Orthorhombic Eu2PrGa4Al7 from first principles

The starting structure is that of Pr3Al11 (Immm), with the Pr on one of its sites replaced by Eu, and the Al on one of its sites replaced by Ga.

VASP relaxed the atoms and the lattice in PBE+U, with PBE PAW potentials (Al, Ga_d, Pr_3, Eu), a 520 eV cutoff, Gaussian smearing of 0.1 eV, U = 6 eV on Eu f and 3×3×3 k-points along the computed cell's own vectors. The spins are collinear and spin–orbit coupling is left out, so no moment has an orbital part. An atom's moment is the part within a sphere round it, so the atoms' moments needn't add up to the cell's. In a test, a search of spin orders like the one below ended with antiparallel spins for three in four known antiferromagnets, and with parallel ones for seven in eight ferromagnets.

Computing times, on virtual CPUs of a shared server
Method | k-points | Work | Runs | Total CPU time
PBE+U (VASP) | 3×3×3 | 1 cell of 28 atoms, relaxed | 10 | 63 h
A total includes any relaxation, mostly from another method's geometry, and further runs for band edges, spin states, other properties or references, whose cells and meshes can differ.

The 4f electrons of Pr are frozen in the core, as in Pr³⁺, so no computed moment includes theirs. By Hund's rules the free ion has 3.2 μB, from spin and orbit together, and a crystal's field can lower that. The PBE+U formation energy is against the pure elements, each relaxed by the same method, and has no fitted corrections. In a test on known compounds, such values lay typically 0.05 eV per atom from measured enthalpies, and over 0.18 in one case of ten. It doesn't show whether the crystal is stable against other compounds.

The crystal is orthorhombic (Immm). Its 28-atom cell in JSON:
{"lattice_angstrom": [[-2.1731, 4.9933, -6.6674], [2.1731, -4.9933, -6.6674], [-8.6925, 0.0, 0.0]], "species": ["Al", "Al", "Al", "Al", "Al", "Al", "Al", "Al", "Al", "Al", "Al", "Al", "Al", "Al", "Ga", "Ga", "Ga", "Ga", "Ga", "Ga", "Ga", "Ga", "Pr", "Pr", "Eu", "Eu", "Eu", "Eu"], "fractional": [[0.5, 0.5, 0.75], [0.7149, 0.2851, 0.8926], [0.2851, 0.7149, 0.6074], [0.7022, 0.9675, 0.8163], [0.2978, 0.0325, 0.6837], [0.9675, 0.7022, 0.6837], [0.0325, 0.2978, 0.8163], [0.5, 0.5, 0.25], [0.7149, 0.2851, 0.3926], [0.2851, 0.7149, 0.1074], [0.7022, 0.9675, 0.3163], [0.2978, 0.0325, 0.1837], [0.9675, 0.7022, 0.1837], [0.0325, 0.2978, 0.3163], [0.4171, 0.8612, 0.861], [0.5829, 0.1388, 0.639], [0.8612, 0.4171, 0.639], [0.1388, 0.5829, 0.861], [0.4171, 0.8612, 0.361], [0.5829, 0.1388, 0.139], [0.8612, 0.4171, 0.139], [0.1388, 0.5829, 0.361], [0.0, 0.0, 0.0], [0.0, 0.0, 0.5], [0.3157, 0.3157, 0.0], [0.6843, 0.6843, 0.0], [0.3157, 0.3157, 0.5], [0.6843, 0.6843, 0.5]]}

Spin moments in μB, without the 4f electrons of Pr, in the same order of atoms:
PBE+U: 0.00 0.00 0.00 0.00 0.00 0.00 0.00 0.00 0.00 0.00 0.00 0.00 0.00 0.00 0.00 0.00 0.00 0.00 0.00 0.00 0.00 0.00 0.00 0.00 6.70 −6.70 −6.70 6.70

Net spin moment of the 28-atom cell, without the 4f electrons of Pr: PBE+U gives 0.00 μB
Formation energy: PBE+U gives −0.358 eV/atom
Volume: PBE+U gives 20.67 Å³ per atom

In PBE+U the state given has antiparallel spins that cancel, and no gap or one of under 0.1 eV. Its spins started with sizes of 7 μB on Eu. The cell was doubled to hold this order. The crystal was first relaxed from a start with parallel spins, and two other patterns of signs were then tried at that geometry. The lower lay 1 meV per atom of Eu below the first state, so it was relaxed in its turn and is the one given. The first had parallel spins, with a net moment of 28.13 μB for this cell. So small a difference leaves the true order open. The relaxation kept the symmetry of the atoms and their starting spins. Any distortions of under 0.02 Å were then averaged out.